Relaxed structures: RbMnI3

In RbMnI3, one I atom in 18 (4-fold site) was replaced by Br or Te. All runs used one cell of 30 atoms, in which the atoms and the lattice relaxed.

RbMnI3 (P-1), spin-polarized, relaxed in r2SCAN:
{"group": "P-1", "cell": {"a": 7.586, "b": 7.872, "c": 8.689, "alpha": 75.3, "beta": 86.53, "gamma": 68.24}, "sites": [["I", "2i", 0.1882, 0.1292, 0.6062], ["I", "2i", 0.2519, 0.0146, 0.1345], ["I", "2i", 0.2725, 0.5378, 0.8142], ["Mn", "2i", 0.363, 0.1681, 0.8418], ["Rb", "2i", 0.2206, 0.4905, 0.254]]}

RbMnI3 (started in P-1), spin-polarized, relaxed in HSE06:
30
Lattice="-5.8058 5.0072 -8.5435 6.5996 -2.6734 -8.5904 -11.1194 -7.5876 0.1348" pbc="T T T"
I -8.032 -4.744 -15.771
I -2.939 -1.238 -15.524
I -0.683 2.146 -13.934
I 0.234 -2.454 -11.729
I -7.608 -2.423 -11.669
Rb -1.571 0.708 -10.668
Rb -4.848 -6.91 -10.594
Rb -9.412 0.739 -10.608
I -5.351 0.96 -10.079
I -8.628 -6.659 -10.004
Mn 1.993 -1.702 -9.877
I -3.535 -3.152 -9.758
Mn -5.849 -1.671 -9.816
Mn -13.69 -1.64 -9.756
I -11.377 -3.121 -9.698
I 1.052 -2.132 -7.301
Mn -4.477 -3.583 -7.183
Mn 3.365 -3.614 -7.244
I -6.79 -2.101 -7.241
Mn -12.319 -3.552 -7.123
I -1.697 1.405 -6.994
I -4.975 -6.214 -6.92
Rb -0.913 -5.993 -6.392
Rb -5.477 1.657 -6.405
Rb -8.755 -5.962 -6.331
I -10.56 -2.8 -5.27
I -2.718 -2.831 -5.33
I -9.644 -7.399 -3.065
I -7.386 -4.017 -1.475
I -2.293 -0.509 -1.228

Br substituting for I (4-fold site) in RbMnI3 (P-1), 1 in 18, spin-polarized, relaxed in r2SCAN:
30
Lattice="-5.394 4.9869 -8.3344 6.6338 -2.5113 -8.6335 -10.5741 -7.0711 0.5797" pbc="T T T"
I -7.237 -4.178 -15.351
I -2.312 -0.936 -15.17
I -0.224 2.513 -13.619
I 0.514 -2.304 -11.737
I -6.902 -2.161 -11.45
Rb -1.426 0.847 -10.567
Rb -4.285 -6.541 -10.254
Rb -8.677 0.909 -10.205
Mn 2.176 -1.548 -9.829
Br -4.95 1.058 -9.632
I -7.944 -5.998 -9.507
Mn -5.311 -1.386 -9.483
I -2.935 -2.718 -9.36
Mn -12.821 -1.317 -9.238
I -10.427 -2.604 -9.068
I 1.129 -1.982 -7.318
Mn 3.51 -3.299 -7.168
I -6.401 -1.851 -7
Mn -4.011 -3.15 -6.866
I -1.389 1.433 -6.869
I -4.41 -5.784 -6.589
Mn -11.501 -3.014 -6.57
Rb -0.595 -5.461 -6.255
Rb -5.074 1.872 -6.215
Rb -8.079 -5.408 -5.791
I -2.365 -2.342 -4.959
I -9.871 -2.24 -4.641
I -9.075 -7.252 -2.744
I -7.04 -3.687 -1.312
I -2.083 -0.405 -1.054

Br substituting for I (4-fold site) in RbMnI3 (P-1), 1 in 18, spin-polarized, relaxed in PBEsol:
30
Lattice="-5.0894 4.7263 -7.9073 6.5381 -2.3943 -8.3802 -10.471 -7.1029 0.6298" pbc="T T T"
I -7.012 -4.266 -14.617
I -2.05 -1 -14.493
I -0.011 2.452 -13.108
I 0.559 -2.393 -11.257
I -6.682 -2.405 -10.877
Rb -1.312 0.764 -10.168
Rb -4.237 -6.529 -9.873
Rb -8.402 0.659 -9.729
Mn 2.211 -1.606 -9.408
Br -4.757 0.84 -9.245
I -7.829 -6.137 -9.128
I -2.764 -2.818 -9.023
Mn -5.097 -1.562 -8.985
I -10.093 -2.844 -8.652
Mn -12.445 -1.63 -8.648
Mn 3.44 -3.158 -7.023
I 1.097 -1.926 -7.008
Mn -3.899 -3.14 -6.638
I -6.245 -1.916 -6.608
I -1.201 1.385 -6.517
I -4.29 -5.72 -6.266
Mn -11.225 -3.146 -6.262
Rb -0.561 -5.401 -5.989
Rb -4.814 1.698 -5.869
Rb -7.879 -5.502 -5.468
I -2.269 -2.293 -4.788
I -9.601 -2.332 -4.4
I -8.983 -7.344 -2.525
I -6.987 -3.797 -1.24
I -1.996 -0.496 -1.054

Br substituting for I (4-fold site) in RbMnI3 (P-1), 1 in 18, spin-polarized, relaxed in HSE06:
30
Lattice="-5.7582 4.969 -8.602 6.5373 -2.6453 -8.6441 -11.0673 -7.5961 0.1262" pbc="T T T"
I -7.985 -4.728 -15.891
I -2.963 -1.263 -15.656
I -0.72 2.125 -14.06
I -7.504 -2.324 -11.763
I 0.178 -2.348 -11.826
Rb -1.759 0.779 -10.777
Rb -9.293 0.775 -10.684
Rb -4.817 -6.926 -10.643
I -8.549 -6.634 -10.038
Mn 1.944 -1.653 -9.959
Br -5.293 0.802 -9.943
I -3.501 -3.142 -9.793
Mn -13.561 -1.676 -9.818
Mn -5.794 -1.628 -9.841
I -11.249 -3.153 -9.734
I 0.983 -2.129 -7.395
Mn 3.299 -3.601 -7.325
I -6.8 -2.133 -7.305
Mn -12.231 -3.602 -7.18
Mn -4.475 -3.587 -7.234
I -1.717 1.371 -7.092
I -4.943 -6.224 -6.974
Rb -0.973 -5.979 -6.499
Rb -5.478 1.581 -6.52
Rb -8.727 -6.063 -6.356
I -2.733 -2.807 -5.374
I -10.496 -2.899 -5.285
I -9.551 -7.477 -3.05
I -7.326 -4.016 -1.528
I -2.29 -0.526 -1.255

Te substituting for I (4-fold site) in RbMnI3 (P-1), 1 in 18, spin-polarized, relaxed in r2SCAN:
30
Lattice="-5.4596 5.1505 -8.3315 6.7236 -2.4991 -8.583 -10.5485 -6.9436 0.6968" pbc="T T T"
I -7.157 -3.915 -15.124
I -2.287 -0.732 -15.08
I -0.138 2.663 -13.549
I 0.668 -2.281 -11.687
I -6.883 -1.976 -11.279
Rb -1.302 0.748 -10.675
Te -5.075 1.153 -10.289
Rb -4.166 -6.367 -9.985
Mn 2.282 -1.476 -9.755
Mn -5.221 -1.246 -9.381
I -7.85 -5.791 -9.339
I -2.902 -2.681 -9.223
Mn -12.855 -1.005 -9.057
I -10.459 -2.301 -8.963
I 1.236 -1.899 -7.235
Mn 3.604 -3.256 -7.073
I -1.478 1.514 -7.034
I -6.374 -1.701 -6.927
Mn -3.99 -3.006 -6.724
Mn -11.526 -2.8 -6.48
I -4.362 -5.623 -6.279
Rb -5.158 1.962 -6.306
Rb -0.446 -5.189 -5.918
Rb -8.092 -5.219 -5.649
I -2.358 -2.078 -4.875
I -9.893 -2.126 -4.511
I -9.061 -7.052 -2.575
Rb -3.426 -3.987 -1.907
I -7.062 -3.522 -1.059
I -2.074 -0.344 -0.999

Te substituting for I (4-fold site) in RbMnI3 (P-1), 1 in 18, spin-polarized, relaxed in PBEsol:
30
Lattice="-5.1876 4.7942 -7.879 6.5973 -2.3612 -8.2752 -10.5172 -6.9801 0.6634" pbc="T T T"
I -2.135 -0.885 -14.382
I -6.984 -4.035 -14.319
I -0.017 2.549 -13.01
I 0.647 -2.297 -11.177
I -6.747 -2.27 -10.74
Rb -1.275 0.733 -10.164
Te -4.964 0.851 -9.896
Rb -4.251 -6.452 -9.619
Mn 2.253 -1.514 -9.287
Mn -5.125 -1.455 -8.959
I -7.819 -5.917 -8.897
I -2.813 -2.728 -8.934
I -10.157 -2.611 -8.541
Mn -12.549 -1.49 -8.483
Mn 3.465 -3.111 -6.901
I 1.13 -1.852 -6.887
Mn -3.967 -2.97 -6.56
I -6.317 -1.774 -6.614
I -1.246 1.432 -6.543
Mn -11.271 -2.978 -6.155
Rb -4.919 1.731 -6.068
I -4.287 -5.535 -6.014
Rb -0.503 -5.078 -5.707
Rb -7.919 -5.45 -5.212
I -2.387 -1.989 -4.753
I -9.62 -2.287 -4.27
I 1.516 -0.474 -2.926
Rb -3.491 -3.953 -1.911
I -7.119 -3.735 -1.185
I -2.035 -0.475 -1.036
